Computed properties of K2Zn2PAs (P-6m2)

The starting structure is a calculated one from the Open Quantum Materials Database.

Method
The geometry is from r2SCAN (VASP, 450 eV cutoff) under symmetry constraints. Single-point runs followed with the hybrid HSE06 (VASP).

Computing times, on virtual CPUs of a shared Intel Xeon server
Method | k-points | One run
r2SCAN (VASP) | 7×7×3 | 2.7 min on 1 CPU
MS2 (VASP) | 7×7×3 | 3 min on 2 CPUs
HSE06 (VASP) | 4×4×2 | 3.4 min on 2 CPUs
M06-SX (VASP) | 4×4×2 | 4 min on 2 CPUs
One run is the wall time to compute the 6-atom cell from scratch, at fixed geometry with those k-points, plus any analysis of its bands, orbitals and charges, which differs between methods.

The formation energy's elemental references include orthorhombic P. For the thermal conductivity, force constants were fitted to randomly displaced supercells, with k-meshes of their own, for the phonons' Boltzmann equation with three-phonon, four-phonon and isotope scattering. The crystal is perfect, ordered and at its 0 K volume, and conduction and scattering by electrons are left out. With r2SCAN or PBEsol, half of about 90 measured crystals came within a fifth and nine in ten within a factor of 2, not counting the softest and most anharmonic, for which no value is given. Where no program gave Born charges under r2SCAN, PBEsol's were used, which in eleven tests changed a value by up to 4%. A random alloy can conduct several times less than an ordered one, and tens of times less if its masses differ widely. A learned potential lacks long-range dipole forces, and is typically 10 to 25% from DFT.

Structure
The crystal is hexagonal (P-6m2). Its primitive cell in POSCAR format:
K2Zn2PAs
1.0
4.1381 0 0
-2.069 3.5837 0
0 0 10.198
P K Zn As
1 2 2 1
Direct
0.6667 0.3333 0
0 0 0.2469
0 0 0.7531
0.3333 0.6667 0
0.6667 0.3333 0.5
0.3333 0.6667 0.5

Stability
At 0 K, PBEsol in the program VASP finds no imaginary vibration at the zone centre.

Properties
Band gap (eV): r2SCAN gives 0.99, HSE06 gives 1.35
Formation energy (eV/atom): r2SCAN gives −0.588
Volume per atom (Å³): r2SCAN gives 25.21
Mean lattice thermal conductivity at 300 K (W/(m K)): r2SCAN gives 4.13

In r2SCAN the gap is direct; the valence edge is mainly As p and Zn p; the conduction edge is mainly Zn s, P s and As s. In GPAW, PBEsol gives a mean lattice thermal conductivity at 300 K of 2.91 W/(m K) (while in VASP it gives 3.57 W/(m K)). All-electron PBEsol in the program FLEUR disagrees on the band gap, giving 0.49 eV. WC in the program GPAW disagrees on the band gap, giving 0.55 eV.